Relaxed structures: GaAlAs2

In GaAlAs2, one Ga atom in 8 (site 2 of 2) was replaced by Si, Zn or In. All runs used one cell of 32 atoms, in which the atoms and the lattice relaxed.

Si substituting for Ga (site 2 of 2) in GaAlAs2 (P1), 1 in 8, relaxed in r2SCAN (VASP):
32
Lattice="5.4388 -2.0199 6.8233 6.6267 6.042 0.0113 -7.834 2.0297 6.8086" pbc="T T T"
As 0.607 2.018 1.274
Al 3.008 2.041 1.739
As 3.641 4.064 2.977
Al -0.58 2.034 3.408
Al 6.06 4.022 3.41
As 0.065 0.006 4.687
As 6.636 2.011 4.68
As 0 4.042 4.679
Si 2.421 0.003 5.137
Ga -4.211 2.025 5.13
Ga 2.413 4.057 5.109
As 2.993 1.986 6.359
As -3.621 4.036 6.41
As 9.636 4.058 6.363
As 3.028 6.053 6.412
Ga -1.184 0 6.838
Ga 5.436 1.996 6.812
Ga -1.205 4.03 6.815
As -0.614 2.021 8.106
As 6.023 4.013 8.097
As -0.608 6.06 8.074
Al 1.798 1.993 8.54
Al 8.433 4.047 8.533
Al 1.795 6.04 8.543
As 2.437 -0.008 9.81
As -4.252 2.029 9.847
As 2.416 4.02 9.782
Al 4.826 4.028 10.235
Al -1.799 2.018 10.254
As -1.184 -0.001 11.484
Ga 1.215 4.017 11.929
Ga -2.381 0.024 13.613

Si substituting for Ga (site 2 of 2) in GaAlAs2 (P1), 1 in 8, relaxed in PBEsol (GPAW):
32
Lattice="5.4518 -2.019 6.8403 6.645 6.0512 0.0128 -7.8551 2.0338 6.8289" pbc="T T T"
As 0.614 2.02 1.281
Al 3.02 2.048 1.749
As 3.655 4.076 2.986
Al -0.578 2.035 3.418
Al 6.079 4.03 3.419
As 0.067 0.005 4.701
As 6.652 2.014 4.69
As -0.003 4.047 4.692
Si 2.425 0.007 5.147
Ga -4.222 2.03 5.144
Ga 2.418 4.062 5.122
As 2.996 1.987 6.38
As -3.632 4.047 6.434
As 9.657 4.074 6.382
As 3.036 6.063 6.434
Ga 5.447 1.998 6.828
Ga -1.207 4.039 6.836
Ga -1.185 0.001 6.857
As -0.616 2.026 8.133
As 6.038 4.018 8.122
As -0.609 6.073 8.098
Al 1.801 1.997 8.565
Al 8.452 4.061 8.556
Al 1.799 6.057 8.568
As 2.446 -0.005 9.838
As 2.422 4.03 9.806
As -4.264 2.035 9.877
Al -1.808 2.022 10.282
Al 4.837 4.038 10.261
As -1.189 0 11.513
Ga 1.217 4.033 11.958
Ga -2.393 0.032 13.649

Zn substituting for Ga (site 2 of 2) in GaAlAs2 (P1), 1 in 8, relaxed in r2SCAN (VASP):
32
Lattice="5.4574 -2.008 6.8415 6.6508 6.0234 0.0152 -7.8396 2.0025 6.8053" pbc="T T T"
Ga 6.629 6.01 0.025
As 0.602 2.006 1.277
Al 3.02 1.986 1.722
As 3.625 4.002 2.99
Al -0.606 1.986 3.425
Al 6.037 4.027 3.448
As 0.028 -0.003 4.678
As 6.667 2.01 4.707
As 0.02 4.008 4.684
Zn 2.425 -0.003 5.127
Ga -4.218 2.002 5.107
Ga 2.439 3.997 5.148
As 3.043 1.992 6.394
As -3.608 4.009 6.384
As 9.693 4.029 6.414
As 3.04 6.022 6.403
Ga -1.187 -0.002 6.795
Ga 5.437 2.017 6.846
Ga -1.191 4.011 6.824
As -0.571 2.002 8.095
As 6.081 4.024 8.118
As -0.573 6.013 8.113
Al 1.849 2.02 8.527
Al 8.5 4.005 8.548
Al 1.844 6.034 8.554
As 2.439 0.005 9.802
As -4.201 2.005 9.797
As 2.449 4.018 9.823
Al -1.803 2.008 10.233
Al 4.866 4.014 10.258
As -1.179 0.001 11.515
Ga 1.244 4.025 11.975

Zn substituting for Ga (site 2 of 2) in GaAlAs2 (P1), 1 in 8, relaxed in PBEsol (GPAW):
32
Lattice="5.47 -2.0119 6.8576 6.6668 6.0352 0.0148 -7.8567 2.0039 6.8199" pbc="T T T"
Ga 6.642 6.022 0.026
As 0.607 2.01 1.283
Al 3.029 1.986 1.727
As 3.636 4.008 2.995
Al -0.607 1.985 3.431
Al 6.052 4.037 3.455
As 0.045 -0.004 4.69
As 6.681 2.014 4.714
As 0.02 4.013 4.689
Zn 2.431 -0.004 5.139
Ga -4.228 2.005 5.116
Ga 2.446 4 5.159
As 3.046 1.979 6.403
As -3.617 4.017 6.401
As 9.71 4.053 6.423
As 3.047 6.032 6.42
Ga -1.189 -0.004 6.81
Ga -1.191 4.018 6.837
Ga 5.449 2.02 6.86
As -0.57 2.003 8.116
As 6.097 4.031 8.138
As -0.572 6.024 8.134
Al 1.856 2.022 8.544
Al 8.522 4.01 8.565
Al 1.851 6.048 8.574
As 2.447 0.003 9.822
As -4.218 2.007 9.836
As 2.456 4.025 9.842
Al -1.81 2.01 10.252
Al 4.878 4.02 10.279
As -1.184 0.001 11.539
Ga 1.249 4.036 12.001

In substituting for Ga (site 2 of 2) in GaAlAs2 (P1), 1 in 8, relaxed in r2SCAN (VASP):
32
Lattice="5.466 -2.0163 6.8656 6.6832 6.0472 -0.0025 -7.9007 2.0155 6.8696" pbc="T T T"
As 0.597 2.012 1.289
Al 3.026 2.017 1.682
As 3.619 4.003 3.002
Al -0.639 2.032 3.425
Al 6.04 4.011 3.424
As -0.138 -0.002 4.689
As 6.687 2.015 4.716
As -0.001 4.03 4.717
In 2.43 0 5.149
Ga -4.256 2.019 5.148
Ga 2.428 4.051 5.15
As -3.644 4.024 6.425
As 3.018 6.055 6.429
As 3.077 2.124 6.51
As 9.752 3.925 6.514
Ga 5.498 2.034 6.876
Ga -1.217 4.029 6.862
Ga 5.437 6.047 6.872
Ga -1.193 8.041 6.878
As -0.591 2.017 8.143
As 6.09 4.046 8.167
As -0.602 6.031 8.173
Al 1.821 2.044 8.604
Al 8.506 4.02 8.617
Al 1.822 6.028 8.568
As -4.186 2.014 9.749
As 2.411 0.016 9.86
As 2.435 4.046 9.887
Al -1.797 2.017 10.287
Al 4.863 4.032 10.307
As -1.22 0.003 11.586
Ga 1.217 4.01 12.021

In substituting for Ga (site 2 of 2) in GaAlAs2 (P1), 1 in 8, relaxed in PBEsol (GPAW):
32
Lattice="5.4774 -2.0212 6.879 6.6969 6.0594 -0.0031 -7.9184 2.0205 6.8841" pbc="T T T"
As 0.6 2.015 1.295
Al 3.033 2.021 1.687
As 3.628 4.012 3.006
Al -0.639 2.036 3.432
Al 6.053 4.02 3.43
As -0.129 -0.002 4.698
As 6.697 2.02 4.722
As -0.003 4.039 4.725
In 2.434 -0.002 5.157
Ga -4.266 2.022 5.158
Ga 2.433 4.055 5.161
As -3.655 4.034 6.441
As 3.023 6.067 6.445
As 3.08 2.115 6.52
As 9.768 3.942 6.522
Ga 5.51 2.035 6.891
Ga -1.221 4.041 6.875
Ga 5.45 6.06 6.886
Ga -1.197 8.058 6.891
As -0.594 2.024 8.161
As 6.104 4.054 8.184
As -0.603 6.045 8.192
Al 1.823 2.046 8.621
Al 8.524 4.029 8.633
Al 1.825 6.04 8.588
As -4.2 2.019 9.777
As 2.418 0.015 9.879
As 2.442 4.052 9.903
Al -1.803 2.021 10.308
Al 4.873 4.039 10.325
As -1.225 0.002 11.606
Ga 1.215 4.021 12.042
